Monoclinic Sc4BiSbS2 from first principles

This crystal was built from Sc2SbSe (Pmmn) by replacing Se by S, then replacing 50% of the Sb by Bi in an ordered pattern.

Our DFT code relaxed the cell in r2SCAN, with our DFT code's soft PAW datasets, plane waves to 500 eV, Gaussian smearing of 0.1 eV. A copy was also relaxed with the hybrid HSE06 (our DFT code) and PBEsol (our DFT code).

Computing times, on virtual CPUs of a shared AMD EPYC server
Method | k-points | One run
r2SCAN (our DFT code) | 5×5×5 | 2.1 min on 2 CPUs
PBEsol (our DFT code) | 5×5×5 | 2.1 min on 1 CPU
r2SCAN+SOC (our DFT code) | 5×5×5 | 4.9 min on 4 CPUs
HSE06 (our DFT code) | 5×5×5 | 2 min on 16 CPUs
One run is the wall time to compute the 16-atom cell from scratch, at fixed geometry with those k-points, plus any analysis of its bands, orbitals and charges, which differs between methods.

The formation energy's elemental references include the S8 molecule. HSE06 tends to make a metal's bands too wide and its moments too large, so a GGA is often nearer to measurement. The density of states is a broadened average over interpolated bands, and can be 20% or more from the value at the Fermi level itself.

The crystal is monoclinic (C2/c). Its primitive cell in extended XYZ format, in Å:
16
Lattice="-3.9215 6.5513 0 -3.9206 -6.5508 0 3.921 -0.0003 6.9282" pbc="T T T"
Sc -3.895 -1.598 1.546
Sc -3.947 4.939 1.515
Sc -1.987 -1.677 5.382
Sc 1.986 -1.664 5.413
Sc -3.895 -4.939 1.515
Sc -3.947 1.598 1.546
Sc 1.987 1.677 5.382
Sc -1.986 1.664 5.413
S -0.004 3.261 6.391
S 0.004 -3.261 6.391
S -5.885 -0.014 0.538
S -1.957 0.014 0.538
Bi 0 0 4.009
Bi -1.961 3.276 2.919
Sb -3.921 0 4.023
Sb -1.96 -3.275 2.905

At 0 K, PBEsol finds no imaginary vibration at the zone centre.

Method | Formation energy (eV/atom) | Volume per atom (Å³) | Density of states within 0.4 eV of E_F (states/eV per atom)
r2SCAN | −1.480 | 22.25 | 0.48
HSE06 | −1.428 | 22.06 | 0.38
PBEsol | −1.354 | 21.34 | 0.53

It has no band gap in r2SCAN, and the states at the Fermi level are mainly Sc d. It has none in HSE06 either. r2SCAN in the program GPAW has no result, as it didn't converge within the allowed steps. PBEsol in the program GPAW has no result, as it didn't converge within the allowed steps.